Relaxed structures: MoSSe

Biaxial strain was applied to MoSSe in the (0001) plane. Positive strain is tensile. The atoms and the rest of the lattice relaxed, so that the only stress is the imposed one.

MoSSe (P-6m2), -0.8% biaxial strain in the (0001) plane, relaxed in PBE+D3(BJ) (VASP):
{"group": "P-6m2", "cell": {"a": 3.185, "c": 12.436}, "sites": [["Mo", "1d", "1/3", "2/3", 0.5], ["Mo", "1e", "2/3", "1/3", 0], ["S", "2i", "2/3", "1/3", 0.3751], ["Se", "2h", "1/3", "2/3", 0.1375]]}

MoSSe (P-6m2), -1.6% biaxial strain in the (0001) plane, relaxed in PBE+D3(BJ) (VASP):
{"group": "P-6m2", "cell": {"a": 3.159, "c": 12.473}, "sites": [["Mo", "1d", "1/3", "2/3", 0.5], ["Mo", "1e", "2/3", "1/3", 0], ["S", "2i", "2/3", "1/3", 0.3748], ["Se", "2h", "1/3", "2/3", 0.1379]]}

MoSSe (P-6m2), -2.4% biaxial strain in the (0001) plane, relaxed in PBE+D3(BJ) (VASP):
{"group": "P-6m2", "cell": {"a": 3.133, "c": 12.512}, "sites": [["Mo", "1d", "1/3", "2/3", 0.5], ["Mo", "1e", "2/3", "1/3", 0], ["S", "2i", "2/3", "1/3", 0.3745], ["Se", "2h", "1/3", "2/3", 0.1383]]}

MoSSe (P-6m2), -2.4% biaxial strain in the (0001) plane, other dimensions held, relaxed in PBE+D3(BJ) (VASP):
{"group": "P-6m2", "cell": {"a": 3.133, "c": 12.402}, "sites": [["Mo", "1d", "1/3", "2/3", 0.5], ["Mo", "1e", "2/3", "1/3", 0], ["S", "2i", "2/3", "1/3", 0.3735], ["Se", "2h", "1/3", "2/3", 0.1394]]}
